Crystal record: Hg3Ga3Te2SeI3 (P31m)

Hg3Ga3Te2SeI3 was modelled from HgGaTeI (P3m1) by replacing 33.3% of the Te by Se in an ordered pattern.

HSE06+D3: hybrid DFT (VASP), gave the structure
r2SCAN+D3(BJ): meta-GGA DFT (our DFT code), relaxed for itself
PET-MAD-S 1.6+D3(BJ): machine-learned potential, relaxed for itself

Computing times, on virtual CPUs of a shared AMD EPYC server
Method | k-points | One run
HSE06+D3 (VASP) | 2×2×2 | not given
r2SCAN+D3(BJ) (our DFT code) | 4×4×3 | not given
GLLB-SC (GPAW) | 4×4×3 | 2.6 min on 2 CPUs
TASK (GPAW) | 4×4×3 | 6.2 min on 4 CPUs
DSH (VASP) | 2×2×2 | not given
PET-MAD-S 1.6+D3(BJ) | n/a | under 1 s on 1 CPU
One run is the wall time to compute the 12-atom cell from scratch, at fixed geometry with those k-points, plus any analysis of its bands, orbitals and charges, which differs between methods. One run of DSH (VASP) leaves out the run for its permittivity. Semilocal runs correct the energies, forces and stresses of HSE06+D3 (VASP) for a coarse k-mesh, and a single run's time leaves them out.

Spin-orbit coupling is left out of the properties listed below, though the crystal holds Hg, I and Te. The formation energy's elemental references include the I2 molecule. HSE06+D3 (VASP): In tests on layered crystals, this functional mostly had a layer's own lattice within 1%, but put the layers 2 to 3% too far apart. The HSE06+D3 k-mesh is coarse, which can put its gap about 0.1 eV off.

The crystal is trigonal, P31m (No. 157), with a = 7.055 Å, c = 9.114 Å. Its sites are Ga 3c (0, 0.6781, 0.274); Se 1a (0, 0, 0.389); Te 2b (1/3, 2/3, 0.409); I 3c (0, 0.3345, 0.800); Hg 3c (0, 0.6683, 0.000).

Property | HSE06+D3 | r2SCAN+D3(BJ) | PET-MAD-S 1.6+D3(BJ)
Band gap (eV) | 1.54 | 1.18 | n/a
Formation energy (eV/atom) | n/a | −0.474 | −0.491
Volume per atom (Å³) | 32.74 | 32.13 | 31.75
Bulk modulus (GPa) | n/a | n/a | 24
Harmonic-mean electron mass (m_e) | n/a | 0.141 | n/a

In HSE06+D3 the valence edge is mainly I p and Te p. rVV10 in the program VASP disagrees on the band gap, giving 0.34 eV. Local-orbital LDA in the program CP2K disagrees on the band gap, giving 0.68 eV.

At 0 K, HSE06+D3 finds no imaginary vibration at the zone centre.